Relaxed structures: NbMo

Films of NbMo with (010) faces were cut to different thicknesses. Each has the bulk's composition, and bare surfaces. Indices refer to the conventional cell of the ordered crystal (Cmmm). On the cubic axes of the simpler crystal in which Nb and Mo aren't told apart, (010) is of the type {110}. The in-plane lattice was held at the bulk's, and all atoms relaxed.

The (010) surface of NbMo (Cmmm), 6.9 Å film, relaxed in PBE (GPAW):
6
Lattice="3.2246 0 0 0 4.5205 0 0 0 17.5983" pbc="T T F"
Nb 0 2.26 6.476
Mo 1.612 0 6.619
Mo 0 0 8.799
Nb 1.612 2.26 8.799
Mo 1.612 0 10.979
Nb 0 2.26 11.123
